Relaxed structures: InGaSb2

One point defect at a time was put into InGaSb2: In vacancy; Ga-on-In antisite; Sb-on-In antisite. The perfect cell has 32 atoms. Its lattice was held, and the atoms relaxed.

A neutral In vacancy in InGaSb2 (P-4m2), 32-atom cell, spin-polarized, relaxed in PBE (VASP):
{"group": "I-42m", "cell": {"a": 12.841, "c": 12.887}, "sites": [["Ga", "16j", 0.0034, 0.2441, 0.2488], ["In", "2b", 0, 0, 0.5], ["In", "4c", 0, 0.5, 0], ["In", "8i", 0.2382, 0.2382, 0.0034], ["Sb", "8i", 0.1021, 0.1021, 0.1243], ["Sb", "8i", 0.1299, 0.1299, 0.63], ["Sb", "16j", 0.1246, 0.372, 0.8649]]}
